Relaxed structures: SiC

The amount of In in SiC was varied, by putting it in place of one Si atom (site 6 of 8) in cells of 48 and 16 atoms. In each cell the atoms and the lattice relaxed.

In substituting for Si (site 6 of 8) in SiC (R3m), 4.17% In, spin-polarized, relaxed in LDA (VASP):
48
Lattice="4.6267 2.6712 0.0008 -4.6266 2.6709 -0.0004 -1.5396 -0.8889 20.2294" pbc="T T T"
C -0.183 0.104 1.79
C 1.541 2.461 1.791
C -1.36 2.776 1.791
In -3.085 1.78 2.545
Si 0 1.781 2.535
Si 3.084 1.781 2.536
C 0.002 1.781 4.443
C 3.086 1.782 4.444
C -3.082 1.782 4.662
Si -1.534 0.888 5.12
Si 1.544 0.899 5.12
Si -0.005 3.559 5.12
C -1.525 0.883 7.01
C 1.544 0.909 7.01
C -0.012 3.554 7.01
Si -4.62 2.669 7.629
Si -1.545 2.67 7.63
Si 1.544 2.678 7.63
C -4.622 2.671 9.521
C -1.542 2.671 9.521
C 1.544 2.675 9.522
Si -1.54 0.891 10.135
Si 1.544 0.892 10.136
Si 0.002 3.562 10.137
C -1.54 0.891 12.019
C 1.544 0.892 12.019
C 0.001 3.562 12.021
Si -3.082 1.782 12.638
Si 0.001 1.781 12.639
Si 3.085 1.782 12.64
C -3.082 1.782 14.521
C 0.001 1.78 14.522
C 3.084 1.782 14.523
Si -4.625 2.668 15.142
Si -1.538 2.673 15.142
Si 1.541 2.674 15.142
C -4.625 2.667 17.024
C -1.537 2.674 17.024
C 1.539 2.674 17.024
Si -1.541 0.891 17.634
Si 1.543 0.891 17.635
Si 0.001 3.562 17.668
C -1.54 0.891 19.502
C 1.544 0.891 19.502
C 0.002 3.563 19.579
Si 0.002 1.746 20.167
Si -3.051 1.8 20.167
Si 3.055 1.8 20.167

In substituting for Si (site 6 of 8) in SiC (R3m), 12.5% In, spin-polarized, relaxed in LDA (VASP):
16
Lattice="-1.5476 -2.6805 0 3.0952 0 0 0 1.787 20.8236" pbc="T T T"
C 0 0 1.547
In 1.548 -0.894 2.748
C 1.548 -0.894 4.911
Si 0 -1.787 5.497
C 0 -1.787 7.385
Si 0 0 8.005
C 0 0 9.896
Si 1.548 0.894 10.509
C 1.548 0.894 12.394
Si 1.548 -0.894 13.01
C 1.548 -0.894 14.895
Si 0 0 15.511
C 0 0 17.396
Si 1.548 0.894 18.013
C 1.548 0.894 19.898
Si 1.548 -0.894 20.529
